Relaxed structures: ZnHg3Te4

In ZnHg3Te4, every Te atom was replaced by S or Se. Each began in the structure of ZnHg3Te4, and the atoms and the lattice relaxed within its symmetry.

ZnHg3Te4 (Amm2), relaxed in N12 (VASP):
{"group": "Amm2", "cell": {"a": 4.554, "b": 9.12, "c": 12.908}, "sites": [["Hg", "2b", 0.5, 0, 0.501], ["Hg", "4d", 0, 0.2461, 0.7501], ["Te", "2a", 0, 0, 0.3742], ["Te", "2a", 0, 0, 0.8859], ["Te", "4e", 0.5, 0.2396, 0.1193], ["Zn", "2b", 0.5, 0, 0.0002]]}

ZnHg3Te4 (Amm2), relaxed in HSE12s (our DFT code):
{"group": "Amm2", "cell": {"a": 4.573, "b": 9.11, "c": 12.877}, "sites": [["Hg", "2b", 0.5, 0, 0.501], ["Hg", "4d", 0, 0.2474, 0.7496], ["Te", "2a", 0, 0, 0.3754], ["Te", "2a", 0, 0, 0.8841], ["Te", "4e", 0.5, 0.2404, 0.1205], ["Zn", "2b", 0.5, 0, 0.9992]]}

ZnHg3S4 (Amm2), relaxed in r2SCAN (our DFT code):
{"group": "Amm2", "cell": {"a": 4.073, "b": 8.197, "c": 11.628}, "sites": [["Hg", "2b", 0.5, 0, 0.5036], ["Hg", "4d", 0, 0.2452, 0.7505], ["S", "2a", 0, 0, 0.3743], ["S", "2a", 0, 0, 0.8886], ["S", "4e", 0.5, 0.2345, 0.1166], ["Zn", "2b", 0.5, 0, 0.9993]]}

ZnHg3S4 (Amm2), relaxed in N12 (VASP):
{"group": "Amm2", "cell": {"a": 4.062, "b": 8.159, "c": 11.569}, "sites": [["Hg", "2b", 0.5, 0, 0.5027], ["Hg", "4d", 0, 0.2456, 0.7505], ["S", "2a", 0, 0, 0.3745], ["S", "2a", 0, 0, 0.8889], ["S", "4e", 0.5, 0.2348, 0.1168], ["Zn", "2b", 0.5, 0, 0.9995]]}

ZnHg3Se4 (Amm2), relaxed in LDA (our DFT code):
{"group": "Amm2", "cell": {"a": 4.187, "b": 8.402, "c": 11.906}, "sites": [["Hg", "2b", 0.5, 0, 0.5029], ["Hg", "4d", 0, 0.2453, 0.7502], ["Se", "2a", 0, 0, 0.3744], ["Se", "2a", 0, 0, 0.8876], ["Se", "4e", 0.5, 0.2362, 0.1179], ["Zn", "2b", 0.5, 0, 0.9989]]}

ZnHg3Se4 (Amm2), relaxed in N12 (VASP):
{"group": "Amm2", "cell": {"a": 4.267, "b": 8.555, "c": 12.132}, "sites": [["Hg", "2b", 0.5, 0, 0.5006], ["Hg", "4d", 0, 0.2446, 0.7503], ["Se", "2a", 0, 0, 0.3735], ["Se", "2a", 0, 0, 0.8889], ["Se", "4e", 0.5, 0.2376, 0.1178], ["Zn", "2b", 0.5, 0, 0.001]]}

ZnHg3Se4 (Amm2), relaxed in HSE12s (our DFT code):
{"group": "Amm2", "cell": {"a": 4.288, "b": 8.545, "c": 12.076}, "sites": [["Hg", "2b", 0.5, 0, 0.5016], ["Hg", "4d", 0, 0.2466, 0.7498], ["Se", "2a", 0, 0, 0.3752], ["Se", "2a", 0, 0, 0.8863], ["Se", "4e", 0.5, 0.2378, 0.1191], ["Zn", "2b", 0.5, 0, 0.9992]]}
